Relaxed structures: C6H12N3OP

Hydrostatic pressure was applied to C6H12N3OP. The atoms and the lattice relaxed at each pressure.

C6H12N3OP (R3m), relaxed in HSE06+D3 (VASP):
{"group": "R3m", "cell": {"a": 9.265, "c": 7.293}, "sites": [["C", "9b", 0.0853, 0.1705, 0.3731], ["C", "9b", 0.2006, 0.1003, 0.1123], ["H", "9b", 0.0339, 0.5169, 0.9914], ["H", "9b", 0.0844, 0.1688, 0.5227], ["H", "18c", 0.1023, 0.3961, 0.7382], ["N", "9b", 0.1761, 0.0881, 0.3119], ["O", "3a", 0, 0, 0.7931], ["P", "3a", 0, 0, 0.997]]}

C6H12N3OP (R3m), relaxed in rVV10 (our DFT code):
{"group": "R3m", "cell": {"a": 9.229, "c": 7.295}, "sites": [["C", "9b", 0.0869, 0.1737, 0.375], ["C", "9b", 0.2045, 0.1023, 0.1112], ["H", "9b", 0.0298, 0.5149, 0.9916], ["H", "9b", 0.086, 0.1721, 0.5255], ["H", "18c", 0.0988, 0.3918, 0.7374], ["N", "9b", 0.1796, 0.0898, 0.3134], ["O", "3a", 0, 0, 0.7857], ["P", "3a", 0, 0, 0.9935]]}

C6H12N3OP (R3m), relaxed in r2SCAN+D3(BJ) (our DFT code):
{"group": "R3m", "cell": {"a": 9.188, "c": 7.282}, "sites": [["C", "9b", 0.0863, 0.1726, 0.3738], ["C", "9b", 0.2031, 0.1016, 0.1118], ["H", "9b", 0.0311, 0.5155, 0.9908], ["H", "9b", 0.0854, 0.1708, 0.5236], ["H", "18c", 0.0997, 0.393, 0.7383], ["N", "9b", 0.1786, 0.0893, 0.3127], ["O", "3a", 0, 0, 0.7903], ["P", "3a", 0, 0, 0.9956]]}

C6H12N3OP (R3m), at 2 GPa, relaxed in HSE06+D3 (VASP):
{"group": "R3m", "cell": {"a": 8.926, "c": 7.156}, "sites": [["C", "9b", 0.0883, 0.1766, 0.3756], ["C", "9b", 0.2079, 0.1039, 0.1102], ["H", "9b", 0.0229, 0.5114, 0.9934], ["H", "9b", 0.0871, 0.1743, 0.5278], ["H", "18c", 0.0939, 0.3867, 0.7356], ["N", "9b", 0.1823, 0.0912, 0.3132], ["O", "3a", 0, 0, 0.7859], ["P", "3a", 0, 0, 0.9937]]}

C6H12N3OP (R3m), at 2 GPa, relaxed in rVV10 (our DFT code):
{"group": "R3m", "cell": {"a": 8.933, "c": 7.179}, "sites": [["C", "9b", 0.0896, 0.1791, 0.377], ["C", "9b", 0.2109, 0.1055, 0.1094], ["H", "9b", 0.0201, 0.51, 0.9931], ["H", "9b", 0.0885, 0.177, 0.5298], ["H", "18c", 0.0915, 0.3834, 0.7353], ["N", "9b", 0.185, 0.0925, 0.3145], ["O", "3a", 0, 0, 0.7796], ["P", "3a", 0, 0, 0.9907]]}

C6H12N3OP (R3m), at 2 GPa, relaxed in r2SCAN+D3(BJ) (our DFT code):
{"group": "R3m", "cell": {"a": 8.873, "c": 7.149}, "sites": [["C", "9b", 0.0892, 0.1784, 0.3762], ["C", "9b", 0.21, 0.105, 0.1098], ["H", "9b", 0.0207, 0.5104, 0.9924], ["H", "9b", 0.0881, 0.1762, 0.5286], ["H", "18c", 0.0919, 0.3841, 0.7359], ["N", "9b", 0.1844, 0.0922, 0.314], ["O", "3a", 0, 0, 0.7832], ["P", "3a", 0, 0, 0.9923]]}

C6H12N3OP (R3m), at 4 GPa, relaxed in HSE06+D3 (VASP):
{"group": "R3m", "cell": {"a": 8.726, "c": 7.071}, "sites": [["C", "9b", 0.0902, 0.1804, 0.377], ["C", "9b", 0.2123, 0.1062, 0.109], ["H", "9b", 0.0161, 0.5081, 0.9944], ["H", "9b", 0.0888, 0.1777, 0.5309], ["H", "18c", 0.0889, 0.381, 0.7341], ["N", "9b", 0.1861, 0.093, 0.314], ["O", "3a", 0, 0, 0.7815], ["P", "3a", 0, 0, 0.9917]]}

C6H12N3OP (R3m), at 4 GPa, relaxed in rVV10 (our DFT code):
{"group": "R3m", "cell": {"a": 8.756, "c": 7.101}, "sites": [["C", "9b", 0.0912, 0.1824, 0.3783], ["C", "9b", 0.2148, 0.1074, 0.1083], ["H", "9b", 0.0141, 0.507, 0.994], ["H", "9b", 0.09, 0.18, 0.5325], ["H", "18c", 0.087, 0.3783, 0.734], ["N", "9b", 0.1883, 0.0942, 0.3152], ["O", "3a", 0, 0, 0.7756], ["P", "3a", 0, 0, 0.9889]]}

C6H12N3OP (R3m), at 4 GPa, relaxed in r2SCAN+D3(BJ) (our DFT code):
{"group": "R3m", "cell": {"a": 8.691, "c": 7.065}, "sites": [["C", "9b", 0.0909, 0.1819, 0.3776], ["C", "9b", 0.2141, 0.107, 0.1086], ["H", "9b", 0.0146, 0.5073, 0.9933], ["H", "9b", 0.0897, 0.1794, 0.5315], ["H", "18c", 0.0872, 0.3788, 0.7345], ["N", "9b", 0.1878, 0.0939, 0.3148], ["O", "3a", 0, 0, 0.7789], ["P", "3a", 0, 0, 0.9903]]}

C6H12N3OP (R3m), at 8 GPa, relaxed in HSE06+D3 (VASP):
{"group": "R3m", "cell": {"a": 8.452, "c": 6.956}, "sites": [["C", "9b", 0.0928, 0.1856, 0.3788], ["C", "9b", 0.2186, 0.1093, 0.1074], ["H", "9b", 0.0066, 0.5033, 0.9957], ["H", "9b", 0.0912, 0.1824, 0.5349], ["H", "18c", 0.0818, 0.3728, 0.7322], ["N", "9b", 0.1914, 0.0957, 0.3149], ["O", "3a", 0, 0, 0.7758], ["P", "3a", 0, 0, 0.9893]]}

C6H12N3OP (R3m), at 8 GPa, relaxed in rVV10 (our DFT code):
{"group": "R3m", "cell": {"a": 8.517, "c": 6.99}, "sites": [["C", "9b", 0.0935, 0.187, 0.38], ["C", "9b", 0.2202, 0.1101, 0.1068], ["H", "9b", 0.0059, 0.5029, 0.995], ["H", "9b", 0.0921, 0.1842, 0.5363], ["H", "18c", 0.081, 0.3713, 0.7324], ["N", "9b", 0.1928, 0.0964, 0.3161], ["O", "3a", 0, 0, 0.7701], ["P", "3a", 0, 0, 0.9865]]}

C6H12N3OP (R3m), at 8 GPa, relaxed in r2SCAN+D3(BJ) (our DFT code):
{"group": "R3m", "cell": {"a": 8.446, "c": 6.95}, "sites": [["C", "9b", 0.0933, 0.1866, 0.3794], ["C", "9b", 0.2197, 0.1099, 0.1071], ["H", "9b", 0.0061, 0.503, 0.9942], ["H", "9b", 0.092, 0.1839, 0.5355], ["H", "18c", 0.0809, 0.3713, 0.7328], ["N", "9b", 0.1925, 0.0962, 0.3158], ["O", "3a", 0, 0, 0.773], ["P", "3a", 0, 0, 0.9878]]}
